Relaxed structures: Sc7P3

In Sc7P3, one Sc atom in 28 (site 1 of 3) was replaced by Nb or W. All runs used one cell of 40 atoms, in which the atoms and the lattice relaxed.

Sc7P3 (P63mc), relaxed in r2SCAN+SOC:
{"group": "P6_3mc", "cell": {"a": 8.968, "c": 5.683}, "sites": [["P", "6c", 0.1912, 0.3825, 0.7291], ["Sc", "2b", "1/3", "2/3", 0.9937], ["Sc", "6c", 0.0717, 0.5358, 0.4364], ["Sc", "6c", 0.1236, 0.2471, 0.1705]]}

Nb substituting for Sc (site 1 of 3) in Sc7P3 (P63mc), 1 in 28, relaxed in r2SCAN:
{"group": "P3m1", "cell": {"a": 8.937, "c": 11.343}, "sites": [["Nb", "1b", "1/3", "2/3", 0.5051], ["P", "3d", 0.1913, 0.3827, 0.8653], ["P", "3d", 0.1933, 0.3866, 0.3701], ["P", "3d", 0.3826, 0.1913, 0.1145], ["P", "3d", 0.3828, 0.1914, 0.6113], ["Sc", "1b", "1/3", "2/3", 0.9993], ["Sc", "1c", "2/3", "1/3", 0.2461], ["Sc", "1c", "2/3", "1/3", 0.7463], ["Sc", "3d", 0.0746, 0.5373, 0.2196], ["Sc", "3d", 0.0811, 0.5406, 0.7144], ["Sc", "3d", 0.1236, 0.2471, 0.0845], ["Sc", "3d", 0.1246, 0.2493, 0.5844], ["Sc", "3d", 0.2469, 0.1235, 0.3363], ["Sc", "3d", 0.2478, 0.1239, 0.8339], ["Sc", "3d", 0.5312, 0.0625, 0.4669], ["Sc", "3d", 0.5355, 0.0711, 0.9675]]}

Nb substituting for Sc (site 1 of 3) in Sc7P3 (P63mc), 1 in 28, relaxed in PBEsol:
{"group": "P3m1", "cell": {"a": 8.871, "c": 11.081}, "sites": [["Nb", "1b", "1/3", "2/3", 0.4997], ["P", "3d", 0.1915, 0.383, 0.8645], ["P", "3d", 0.1931, 0.3863, 0.369], ["P", "3d", 0.3828, 0.1914, 0.6099], ["P", "3d", 0.383, 0.1915, 0.1123], ["Sc", "1b", "1/3", "2/3", 0.9976], ["Sc", "1c", "2/3", "1/3", 0.2441], ["Sc", "1c", "2/3", "1/3", 0.744], ["Sc", "3d", 0.0712, 0.5356, 0.2191], ["Sc", "3d", 0.0784, 0.5392, 0.7133], ["Sc", "3d", 0.1235, 0.2469, 0.0881], ["Sc", "3d", 0.1243, 0.2487, 0.5876], ["Sc", "3d", 0.2468, 0.1234, 0.3391], ["Sc", "3d", 0.2482, 0.1241, 0.8373], ["Sc", "3d", 0.5299, 0.0599, 0.4661], ["Sc", "3d", 0.533, 0.066, 0.9665]]}

Nb substituting for Sc (site 1 of 3) in Sc7P3 (P63mc), 1 in 28, relaxed in r2SCAN+SOC:
{"group": "P3m1", "cell": {"a": 8.938, "c": 11.344}, "sites": [["Nb", "1b", "1/3", "2/3", 0.505], ["P", "3d", 0.1913, 0.3827, 0.8653], ["P", "3d", 0.1933, 0.3866, 0.3701], ["P", "3d", 0.3825, 0.1913, 0.1145], ["P", "3d", 0.3827, 0.1914, 0.6113], ["Sc", "1b", "1/3", "2/3", 0.9993], ["Sc", "1c", "2/3", "1/3", 0.2461], ["Sc", "1c", "2/3", "1/3", 0.7462], ["Sc", "3d", 0.0747, 0.5374, 0.2196], ["Sc", "3d", 0.081, 0.5405, 0.7144], ["Sc", "3d", 0.1236, 0.2471, 0.0845], ["Sc", "3d", 0.1246, 0.2493, 0.5844], ["Sc", "3d", 0.247, 0.1235, 0.3363], ["Sc", "3d", 0.2478, 0.1239, 0.8339], ["Sc", "3d", 0.5312, 0.0624, 0.4669], ["Sc", "3d", 0.5356, 0.0711, 0.9676]]}

Nb substituting for Sc (site 1 of 3) in Sc7P3 (P63mc), 1 in 28, relaxed in HSE06:
{"group": "P3m1", "cell": {"a": 8.91, "c": 11.39}, "sites": [["Nb", "1b", "1/3", "2/3", 0.5081], ["P", "3d", 0.1915, 0.3831, 0.8661], ["P", "3d", 0.1936, 0.3872, 0.3717], ["P", "3d", 0.3827, 0.1913, 0.1154], ["P", "3d", 0.3834, 0.1917, 0.611], ["Sc", "1b", "1/3", "2/3", 0.0014], ["Sc", "1c", "2/3", "1/3", 0.2467], ["Sc", "1c", "2/3", "1/3", 0.7479], ["Sc", "3d", 0.0782, 0.5391, 0.2194], ["Sc", "3d", 0.0833, 0.5416, 0.7146], ["Sc", "3d", 0.1233, 0.2465, 0.0827], ["Sc", "3d", 0.1244, 0.2488, 0.5831], ["Sc", "3d", 0.2468, 0.1234, 0.3354], ["Sc", "3d", 0.2475, 0.1238, 0.8323], ["Sc", "3d", 0.5311, 0.0623, 0.4668], ["Sc", "3d", 0.5367, 0.0734, 0.9677]]}

W substituting for Sc (site 1 of 3) in Sc7P3 (P63mc), 1 in 28, relaxed in r2SCAN:
{"group": "P3m1", "cell": {"a": 8.919, "c": 11.3}, "sites": [["P", "3d", 0.1913, 0.3827, 0.8641], ["P", "3d", 0.1954, 0.3908, 0.3739], ["P", "3d", 0.3825, 0.1913, 0.1158], ["P", "3d", 0.3826, 0.1913, 0.6071], ["Sc", "1b", "1/3", "2/3", 0.9991], ["Sc", "1c", "2/3", "1/3", 0.2476], ["Sc", "1c", "2/3", "1/3", 0.7453], ["Sc", "3d", 0.0753, 0.5376, 0.2193], ["Sc", "3d", 0.0837, 0.5419, 0.713], ["Sc", "3d", 0.1233, 0.2467, 0.0838], ["Sc", "3d", 0.1252, 0.2504, 0.5855], ["Sc", "3d", 0.2486, 0.1243, 0.3397], ["Sc", "3d", 0.2487, 0.1244, 0.8318], ["Sc", "3d", 0.5276, 0.0551, 0.4665], ["Sc", "3d", 0.5362, 0.0723, 0.9668], ["W", "1b", "1/3", "2/3", 0.5088]]}

W substituting for Sc (site 1 of 3) in Sc7P3 (P63mc), 1 in 28, relaxed in PBEsol:
{"group": "P3m1", "cell": {"a": 8.854, "c": 11.044}, "sites": [["P", "3d", 0.1915, 0.383, 0.8637], ["P", "3d", 0.195, 0.3901, 0.3727], ["P", "3d", 0.3826, 0.1913, 0.6066], ["P", "3d", 0.3831, 0.1915, 0.113], ["Sc", "1b", "1/3", "2/3", 0.9977], ["Sc", "1c", "2/3", "1/3", 0.2453], ["Sc", "1c", "2/3", "1/3", 0.7424], ["Sc", "3d", 0.0724, 0.5362, 0.2192], ["Sc", "3d", 0.0823, 0.5412, 0.7114], ["Sc", "3d", 0.1233, 0.2466, 0.0876], ["Sc", "3d", 0.1247, 0.2494, 0.5885], ["Sc", "3d", 0.248, 0.124, 0.3416], ["Sc", "3d", 0.2491, 0.1246, 0.8357], ["Sc", "3d", 0.5272, 0.0545, 0.4659], ["Sc", "3d", 0.5332, 0.0663, 0.966], ["W", "1b", "1/3", "2/3", 0.502]]}

W substituting for Sc (site 1 of 3) in Sc7P3 (P63mc), 1 in 28, relaxed in r2SCAN+SOC:
{"group": "P3m1", "cell": {"a": 8.919, "c": 11.3}, "sites": [["P", "3d", 0.1913, 0.3827, 0.8641], ["P", "3d", 0.1954, 0.3908, 0.3739], ["P", "3d", 0.3826, 0.1913, 0.1158], ["P", "3d", 0.3826, 0.1913, 0.6071], ["Sc", "1b", "1/3", "2/3", 0.9991], ["Sc", "1c", "2/3", "1/3", 0.2476], ["Sc", "1c", "2/3", "1/3", 0.7453], ["Sc", "3d", 0.0752, 0.5376, 0.2192], ["Sc", "3d", 0.0836, 0.5418, 0.713], ["Sc", "3d", 0.1233, 0.2467, 0.0838], ["Sc", "3d", 0.1252, 0.2504, 0.5856], ["Sc", "3d", 0.2486, 0.1243, 0.3398], ["Sc", "3d", 0.2487, 0.1244, 0.8318], ["Sc", "3d", 0.5276, 0.0551, 0.4665], ["Sc", "3d", 0.5362, 0.0723, 0.9668], ["W", "1b", "1/3", "2/3", 0.5086]]}

W substituting for Sc (site 1 of 3) in Sc7P3 (P63mc), 1 in 28, relaxed in HSE06:
{"group": "P3m1", "cell": {"a": 8.891, "c": 11.351}, "sites": [["P", "3d", 0.1915, 0.3831, 0.8647], ["P", "3d", 0.1957, 0.3914, 0.3757], ["P", "3d", 0.3827, 0.1913, 0.1169], ["P", "3d", 0.3833, 0.1916, 0.6064], ["Sc", "1b", "1/3", "2/3", 0.001], ["Sc", "1c", "2/3", "1/3", 0.2487], ["Sc", "1c", "2/3", "1/3", 0.7483], ["Sc", "3d", 0.0784, 0.5392, 0.2188], ["Sc", "3d", 0.085, 0.5425, 0.7136], ["Sc", "3d", 0.1229, 0.2458, 0.0818], ["Sc", "3d", 0.1249, 0.2498, 0.5843], ["Sc", "3d", 0.2485, 0.1243, 0.8301], ["Sc", "3d", 0.2486, 0.1243, 0.3389], ["Sc", "3d", 0.5273, 0.0546, 0.4662], ["Sc", "3d", 0.5377, 0.0754, 0.9666], ["W", "1b", "1/3", "2/3", 0.5128]]}
